Relaxed structures: Cd4SeTe3

In Cd4SeTe3, one Te atom in 12 (site 2 of 3) was replaced by S, As or Bi. All runs used one cell of 32 atoms, in which the atoms and the lattice relaxed.

Cd4SeTe3 (Pc), relaxed in r2SCAN:
{"group": "Pc", "cell": {"a": 7.872, "b": 9.164, "c": 7.872, "beta": 108.81}, "sites": [["Cd", "2a", 0.4974, 0.1253, 0.5016], ["Cd", "2a", 0.5181, 0.3759, 0.0045], ["Cd", "2a", 0.9914, 0.3854, 0.4878], ["Cd", "2a", 0.9932, 0.1368, 0.0064], ["Se", "2a", 0.8766, 0.3794, 0.1254], ["Te", "2a", 0.3735, 0.3789, 0.6256], ["Te", "2a", 0.3735, 0.1293, 0.1242], ["Te", "2a", 0.8763, 0.1282, 0.6246]]}

Cd4SeTe3 (Pc), relaxed in r2SCAN+rVV10:
{"group": "Pc", "cell": {"a": 7.82, "b": 9.115, "c": 7.82, "beta": 108.71}, "sites": [["Cd", "2a", 0.4973, 0.1252, 0.5019], ["Cd", "2a", 0.5184, 0.3759, 0.0046], ["Cd", "2a", 0.9914, 0.3855, 0.4873], ["Cd", "2a", 0.9929, 0.1369, 0.0064], ["Se", "2a", 0.8768, 0.3796, 0.1254], ["Te", "2a", 0.3733, 0.3789, 0.6257], ["Te", "2a", 0.3734, 0.1294, 0.1242], ["Te", "2a", 0.8765, 0.1283, 0.6244]]}

S substituting for Te (site 2 of 3) in Cd4SeTe3 (Pc), 1 in 12, relaxed in r2SCAN:
32
Lattice="5.2558 -0.0007 7.4333 -0.0002 9.1038 -0.0007 -10.3789 -0.0004 7.3396" pbc="T T T"
Cd -0.073 1.236 0.052
Se -1.283 3.457 0.923
Te -1.307 7.936 0.925
Cd -1.3 3.512 3.612
Cd -5.017 5.697 3.683
Cd 2.491 0.967 3.812
Cd 2.628 5.836 3.82
Cd -1.145 7.868 3.785
Te -2.515 1.139 4.6
Te 1.343 3.437 4.623
Se -2.507 5.688 4.605
S 1.319 7.921 4.631
Cd 1.343 7.953 7.209
Cd -2.591 5.591 7.291
Cd -2.625 1.252 7.433
Cd -6.371 3.42 7.429
Cd 1.477 3.418 7.434
Cd -6.499 7.967 7.372
Te 0.07 1.137 8.273
Te -7.798 1.155 8.337
Se -3.855 3.456 8.314
Te -7.803 5.678 8.333
Te 0.063 5.686 8.289
Te -3.845 7.937 8.301
Cd -3.924 3.515 11.006
Cd 0.079 1.126 11.087
Cd -3.921 7.857 11.134
Te -5.189 1.146 11.997
Te -1.242 3.448 12.022
Se -5.201 5.674 11.997
Te -1.236 7.925 12.007
Cd -5.163 5.608 14.679

S substituting for Te (site 2 of 3) in Cd4SeTe3 (Pc), 1 in 12, relaxed in PBEsol:
32
Lattice="5.2103 -0.0009 7.3694 -0.0003 9.0258 -0.0009 -10.2525 -0.0005 7.2505" pbc="T T T"
Cd -0.071 1.226 0.05
Se -1.266 3.429 0.912
Te -1.294 7.873 0.914
Cd -1.278 3.479 3.576
Cd -4.955 5.645 3.64
Cd -1.125 7.803 3.745
Cd 2.473 0.953 3.779
Cd 2.602 5.784 3.786
Te -2.481 1.129 4.55
Te 1.338 3.403 4.579
Se -2.47 5.64 4.556
S 1.311 7.852 4.588
Cd 1.339 7.886 7.141
Cd -2.549 5.546 7.217
Cd -6.29 3.391 7.346
Cd -6.415 7.899 7.288
Cd -2.584 1.243 7.355
Cd 1.472 3.389 7.363
Te -7.698 1.145 8.243
Te 0.081 1.127 8.193
Se -3.799 3.428 8.227
Te -7.706 5.63 8.237
Te 0.076 5.637 8.211
Te -3.788 7.872 8.212
Cd -3.861 3.482 10.894
Cd 0.095 1.115 10.979
Cd -3.858 7.789 11.016
Te -5.109 1.135 11.87
Te -1.208 3.416 11.903
Se -5.125 5.625 11.87
Te -1.203 7.855 11.887
Cd -5.083 5.565 14.527

S substituting for Te (site 2 of 3) in Cd4SeTe3 (Pc), 1 in 12, relaxed in r2SCAN+rVV10:
32
Lattice="5.2279 -0.0009 7.3939 -0.0003 9.0555 -0.0008 -10.304 -0.0003 7.2867" pbc="T T T"
Cd -0.075 1.23 0.052
Se -1.271 3.441 0.917
Te -1.299 7.894 0.919
Cd -1.286 3.492 3.588
Cd -4.975 5.665 3.657
Cd 2.476 0.959 3.795
Cd 2.615 5.807 3.801
Cd -1.133 7.826 3.762
Te -2.493 1.133 4.57
Te 1.34 3.42 4.596
Se -2.483 5.658 4.575
S 1.313 7.878 4.605
Cd -2.568 5.56 7.243
Cd 1.34 7.91 7.168
Cd -6.451 7.927 7.322
Cd -2.604 1.248 7.388
Cd -6.322 3.401 7.38
Cd 1.477 3.4 7.392
Te 0.076 1.131 8.223
Te 0.067 5.655 8.241
Te -3.811 7.895 8.247
Te -7.74 1.15 8.283
Se -3.823 3.44 8.262
Te -7.745 5.648 8.277
Cd -3.889 3.496 10.937
Cd 0.088 1.12 11.022
Cd -3.886 7.814 11.064
Te -5.143 1.14 11.92
Te -1.225 3.43 11.95
Se -5.157 5.643 11.92
Te -1.217 7.88 11.933
Cd -5.114 5.579 14.583

As substituting for Te (site 2 of 3) in Cd4SeTe3 (Pc), 1 in 12, relaxed in r2SCAN:
32
Lattice="5.2431 0.0005 7.4061 0.0016 9.1035 -0.0006 -10.4655 -0.0023 7.3915" pbc="T T T"
Se -1.296 3.456 0.926
Te -1.333 7.936 0.942
Cd -1.317 3.512 3.625
Cd -5.237 1.134 3.702
Cd -5.075 5.688 3.722
Cd 2.493 0.962 3.792
Cd 2.66 5.859 3.808
Cd -1.174 7.85 3.825
Te -2.572 1.146 4.605
Te 1.347 3.445 4.592
Se -2.575 5.669 4.619
As 1.31 7.922 4.618
Cd 1.284 7.956 7.211
Cd -2.634 5.588 7.3
Cd -2.673 1.25 7.436
Cd -6.419 3.419 7.442
Cd 1.445 3.419 7.403
Cd -6.579 7.961 7.419
Cd 5.158 1.225 7.463
Te 0.02 1.15 8.298
Se -3.908 3.453 8.327
Te 0.015 5.671 8.312
Te -3.904 7.936 8.317
Te -7.864 1.172 8.35
Te -7.869 5.654 8.352
Cd -3.981 3.514 11.017
Cd -4.01 7.863 11.159
Te -5.251 1.167 12.015
Te -1.31 3.45 12.023
Se -5.245 5.657 12.019
Te -1.306 7.927 12.015
Cd -5.268 5.617 14.708

As substituting for Te (site 2 of 3) in Cd4SeTe3 (Pc), 1 in 12, relaxed in PBEsol:
32
Lattice="5.1952 0.0007 7.3441 0.0016 9.0373 -0.0003 -10.3186 -0.0021 7.2933" pbc="T T T"
Se -1.276 3.431 0.913
Te -1.316 7.882 0.93
Cd -1.291 3.483 3.588
Cd -5.165 1.126 3.653
Cd -5.006 5.646 3.675
Cd 2.466 0.961 3.76
Cd 2.631 5.81 3.777
Cd -1.155 7.796 3.778
Te 1.345 3.418 4.547
Te -2.527 1.135 4.551
Se -2.529 5.629 4.566
As 1.307 7.865 4.573
Cd 1.284 7.9 7.146
Cd -2.584 5.551 7.223
Cd 1.441 3.394 7.332
Cd -6.482 7.903 7.331
Cd -2.623 1.241 7.354
Cd 5.112 1.215 7.397
Cd -6.325 3.394 7.353
Te 0.041 1.141 8.216
Te -7.745 1.164 8.25
Se -3.838 3.429 8.234
Te 0.037 5.633 8.231
Te -3.834 7.882 8.224
Te -7.752 5.613 8.253
Cd -3.905 3.485 10.9
Cd -3.935 7.807 11.037
Te -5.159 1.158 11.879
Te -1.266 3.423 11.9
Se -5.151 5.616 11.886
Te -1.261 7.87 11.892
Cd -5.168 5.581 14.55

As substituting for Te (site 2 of 3) in Cd4SeTe3 (Pc), 1 in 12, relaxed in r2SCAN+rVV10:
32
Lattice="5.2141 0.0008 7.3626 0.0017 9.0504 -0.0003 -10.401 -0.0022 7.3434" pbc="T T T"
Se -1.286 3.438 0.92
Te -1.329 7.889 0.938
Cd -1.305 3.492 3.601
Cd -5.206 1.128 3.679
Cd -5.041 5.656 3.699
Cd 2.479 0.956 3.772
Cd 2.651 5.828 3.787
Cd -1.17 7.804 3.803
Te -2.554 1.139 4.574
Te 1.345 3.427 4.561
Se -2.557 5.634 4.59
As 1.3 7.875 4.59
Cd 1.276 7.91 7.169
Cd -2.616 5.556 7.253
Cd -2.657 1.243 7.39
Cd 5.126 1.216 7.421
Cd -6.376 3.398 7.396
Cd 1.441 3.398 7.357
Cd -6.54 7.915 7.373
Te 0.022 1.144 8.247
Te -7.816 1.167 8.298
Se -3.88 3.434 8.275
Te -7.821 5.619 8.301
Te 0.016 5.637 8.262
Te -3.878 7.89 8.264
Cd -3.952 3.493 10.947
Cd -3.984 7.818 11.091
Te -5.216 1.162 11.94
Te -1.3 3.431 11.95
Se -5.208 5.623 11.944
Te -1.296 7.88 11.941
Cd -5.232 5.587 14.616

Bi substituting for Te (site 2 of 3) in Cd4SeTe3 (Pc), 1 in 12, spin-polarized, relaxed in r2SCAN:
32
Lattice="5.2623 0.0002 7.428 0.0013 9.1059 -0.0007 -10.6387 -0.0021 7.5086" pbc="T T T"
Cd -0.081 1.238 0.058
Se -1.321 3.456 0.941
Te -1.344 7.935 0.953
Cd -1.375 3.509 3.646
Cd -5.206 5.67 3.795
Cd -1.453 7.846 3.844
Te 1.312 3.471 4.631
Bi 1.294 7.929 4.64
Te -2.683 1.184 4.671
Se -2.695 5.621 4.684
Cd -2.737 5.589 7.382
Cd -2.767 1.247 7.515
Cd -6.523 3.417 7.507
Cd 1.424 3.425 7.462
Cd -6.685 7.964 7.49
Cd 1.205 7.961 7.496
Te -8.002 1.182 8.395
Te -0.066 1.201 8.386
Se -4.014 3.451 8.414
Te -7.998 5.646 8.403
Te -0.074 5.629 8.403
Te -4.01 7.938 8.404
Cd -4.047 3.504 11.109
Cd -7.979 1.142 11.204
Cd -0.091 1.147 11.196
Cd -7.8 5.709 11.224
Cd -4.092 7.862 11.251
Te -5.322 1.174 12.147
Te -1.401 3.444 12.123
Te -1.388 7.93 12.105
Se -5.304 5.64 12.152
Cd -5.415 5.599 14.855

Bi substituting for Te (site 2 of 3) in Cd4SeTe3 (Pc), 1 in 12, spin-polarized, relaxed in PBEsol:
32
Lattice="5.2181 0 7.3644 0.0017 9.0259 -0.0012 -10.5115 -0.003 7.4177" pbc="T T T"
Se -1.305 3.426 0.928
Te -1.323 7.869 0.94
Cd -1.354 3.474 3.608
Cd -5.146 5.618 3.75
Cd -1.427 7.775 3.798
Te -2.644 1.167 4.617
Te 1.302 3.44 4.588
Se -2.658 5.571 4.631
Bi 1.287 7.86 4.602
Cd -2.693 5.544 7.304
Cd -2.723 1.233 7.433
Cd 5.138 1.227 7.419
Cd -6.439 3.389 7.424
Cd 1.419 3.396 7.389
Cd -6.603 7.895 7.407
Cd 1.212 7.894 7.43
Te -7.903 1.173 8.301
Te -0.051 1.19 8.306
Se -3.953 3.42 8.323
Te -7.9 5.597 8.312
Te -0.059 5.582 8.321
Te -3.953 7.87 8.313
Cd -3.984 3.467 10.993
Cd -7.877 1.133 11.084
Cd -0.071 1.134 11.09
Cd -7.698 5.658 11.105
Cd -4.031 7.792 11.131
Te -5.246 1.161 12.018
Te -1.368 3.411 12.003
Se -5.225 5.587 12.024
Te -1.355 7.858 11.984
Cd -5.332 5.553 14.701

Bi substituting for Te (site 2 of 3) in Cd4SeTe3 (Pc), 1 in 12, spin-polarized, relaxed in r2SCAN+rVV10:
32
Lattice="5.2314 0.0002 7.3822 0.0013 9.0485 -0.0007 -10.5794 -0.002 7.4646" pbc="T T T"
Cd -0.084 1.228 0.06
Se -1.312 3.435 0.936
Te -1.339 7.884 0.95
Cd -1.362 3.488 3.622
Cd -5.174 5.634 3.772
Cd -1.45 7.795 3.823
Te -2.666 1.178 4.641
Te 1.308 3.454 4.599
Bi 1.281 7.875 4.612
Se -2.679 5.582 4.656
Cd -2.721 5.555 7.336
Cd 1.419 3.404 7.412
Cd -6.651 7.915 7.445
Cd -2.755 1.238 7.469
Cd -6.484 3.395 7.464
Cd 1.195 7.912 7.451
Te -7.961 1.176 8.346
Te -0.068 1.196 8.333
Se -3.991 3.43 8.364
Te -7.957 5.609 8.354
Te -0.077 5.591 8.351
Te -3.989 7.887 8.353
Cd -4.025 3.48 11.04
Cd -7.939 1.132 11.14
Cd -0.091 1.14 11.128
Cd -7.749 5.678 11.156
Cd -4.072 7.813 11.185
Te -1.382 7.879 12.03
Te -5.294 1.167 12.076
Te -1.397 3.424 12.051
Se -5.271 5.602 12.082
Cd -5.389 5.566 14.766
